Relaxed structures: Pd4In3Al

One point defect at a time was put into Pd4In3Al: Pd-on-Al antisite; Pd-on-In antisite (next to 1 Al, 5 In and 8 Pd). The perfect cell has 32 atoms. Its lattice was held, and the atoms relaxed.

A neutral Pd-on-Al antisite in Pd4In3Al (P4/mmm), 32-atom cell, relaxed in r2SCAN:
{"group": "I4/mmm", "cell": {"a": 6.282, "c": 26.979}, "sites": [["Al", "2a", 0, 0, 0], ["Al", "4c", 0, 0.5, 0], ["In", "4d", 0, 0.5, 0.25], ["In", "4e", 0, 0, 0.1221], ["In", "4e", 0, 0, 0.2495], ["In", "4e", 0, 0, 0.3845], ["In", "8g", 0, 0.5, 0.1205], ["Pd", "2b", 0, 0, 0.5], ["Pd", "16m", 0.239, 0.239, 0.0547], ["Pd", "16m", 0.2472, 0.2472, 0.3149]]}

A neutral Pd-on-Al antisite in Pd4In3Al (P4/mmm), 32-atom cell, relaxed in PBEsol:
{"group": "I4/mmm", "cell": {"a": 6.246, "c": 26.849}, "sites": [["Al", "2a", 0, 0, 0], ["Al", "4c", 0, 0.5, 0], ["In", "4d", 0, 0.5, 0.25], ["In", "4e", 0, 0, 0.1222], ["In", "4e", 0, 0, 0.2494], ["In", "4e", 0, 0, 0.3844], ["In", "8g", 0, 0.5, 0.1206], ["Pd", "2b", 0, 0, 0.5], ["Pd", "16m", 0.2393, 0.2393, 0.0547], ["Pd", "16m", 0.247, 0.247, 0.3148]]}

A neutral Pd-on-In antisite (next to 1 Al, 5 In and 8 Pd) in Pd4In3Al (P4/mmm), 32-atom cell, relaxed in r2SCAN:
{"group": "I4mm", "cell": {"a": 6.282, "c": 26.979}, "sites": [["Al", "2a", 0, 0, 0.0001], ["Al", "2a", 0, 0, 0.4945], ["Al", "4b", 0, 0.5, 0.4997], ["In", "2a", 0, 0, 0.1204], ["In", "2a", 0, 0, 0.2528], ["In", "2a", 0, 0, 0.6203], ["In", "2a", 0, 0, 0.7511], ["In", "2a", 0, 0, 0.8788], ["In", "4b", 0, 0.5, 0.1204], ["In", "4b", 0, 0.5, 0.2504], ["In", "4b", 0, 0.5, 0.3796], ["Pd", "2a", 0, 0, 0.3815], ["Pd", "8c", 0.2455, 0.2455, 0.9466], ["Pd", "8c", 0.2479, 0.2479, 0.5528], ["Pd", "8c", 0.2493, 0.2493, 0.8146], ["Pd", "8c", 0.2498, 0.2498, 0.186]]}

A neutral Pd-on-In antisite (next to 1 Al, 5 In and 8 Pd) in Pd4In3Al (P4/mmm), 32-atom cell, relaxed in PBEsol:
{"group": "I4mm", "cell": {"a": 6.246, "c": 26.849}, "sites": [["Al", "2a", 0, 0, 0.0001], ["Al", "2a", 0, 0, 0.4943], ["Al", "4b", 0, 0.5, 0.4996], ["In", "2a", 0, 0, 0.1206], ["In", "2a", 0, 0, 0.2525], ["In", "2a", 0, 0, 0.6204], ["In", "2a", 0, 0, 0.7515], ["In", "2a", 0, 0, 0.8785], ["In", "4b", 0, 0.5, 0.1205], ["In", "4b", 0, 0.5, 0.2505], ["In", "4b", 0, 0.5, 0.3795], ["Pd", "2a", 0, 0, 0.3814], ["Pd", "8c", 0.2457, 0.2457, 0.9464], ["Pd", "8c", 0.2478, 0.2478, 0.5528], ["Pd", "8c", 0.2498, 0.2498, 0.3147], ["Pd", "8c", 0.2499, 0.2499, 0.6862]]}
